WCrIr6 (P4/mmm)

WCrIr6 was modelled from VCrIr6 (P4/mmm) by replacing V by Ta, then replacing Ta by W.

Method
r2SCAN: meta-GGA DFT (VASP), gave the structure
MACE-MPA-0: machine-learned potential, relaxed for itself
MS2: meta-GGA DFT (VASP), at the r2SCAN geometry
MS0: meta-GGA DFT (VASP), at the r2SCAN geometry

Computing times, on virtual CPUs of a shared Intel Xeon server
Method | k-points | One run
r2SCAN (VASP) | 7×7×10 | not given
r2SCAN (GPAW) | 7×7×10 | 5.1 min on 8 CPUs
MS2 (VASP) | 7×7×10 | not given
MS0 (VASP) | 7×7×10 | not given
MACE-MPA-0 | n/a | under 1 s on 1 CPU
PBEsol+DMFT (w2dynamics) | 10×8×8 | not given
One run is the wall time to compute the 8-atom cell from scratch, at fixed geometry with those k-points, plus any analysis of its bands, orbitals and charges, which differs between methods. DMFT's k-points and times are for primitive cells, which can have fewer atoms, and one run covers its bands and all the iterations of its loop.

r2SCAN tends to overstate a metal's moments. MS0 is the first meta-GGA “made simple”. The density of states is a broadened average over interpolated bands, and can be 20% or more from the value at the Fermi level itself. Bulk WCrIr6 was computed with parallel spins. At its relaxed geometry under PBEsol, one antiparallel start ends about 150 meV per magnetic atom higher, and no other order was tried. That test may not hold for r2SCAN, which finds much larger moments.

Structure
The crystal is tetragonal (P4/mmm). Its primitive cell in fractional coordinates:
a, b, c = 5.444, 5.444, 3.851 Å; α, β, γ = 90°, 90°, 90°
W 0 0 0
Cr 0.5 0.5 0
Ir 0 0.5 0
Ir 0.5 0 0
Ir 0.2498 0.2498 0.5
Ir 0.7502 0.7502 0.5
Ir 0.7502 0.2498 0.5
Ir 0.2498 0.7502 0.5

Properties
Property | Method and value
Formation energy (eV/atom) | r2SCAN gives −0.303, MACE-MPA-0 gives −0.269
Spin moment per atom (μB) | r2SCAN gives 0.27, MS2 gives 0.25, MS0 gives 0.25
Volume per atom (Å³) | r2SCAN gives 14.26, MACE-MPA-0 gives 14.44
Bulk modulus (GPa) | MACE-MPA-0 gives 353
Density of states at E_F (states/eV per atom) | r2SCAN gives 0.60, MS2 gives 0.52, MS0 gives 0.52

It has no band gap in r2SCAN, and the states at the Fermi level are mainly Ir d and Cr d. Dynamical mean-field theory (PBEsol+DMFT in w2dynamics; U = 4.5 eV and J = 0.7 eV on Cr d) describes the paramagnet at 600 K. Such results depend on U and J. The paramagnet is a bad metal, in which d electrons of Cr scatter too strongly to form quasiparticles, so it has no mass enhancement. It has unscreened d moments of up to 2.1 μB.

Stability
At 0 K, MACE-MPA-0 finds no imaginary vibration in a supercell of 64 atoms.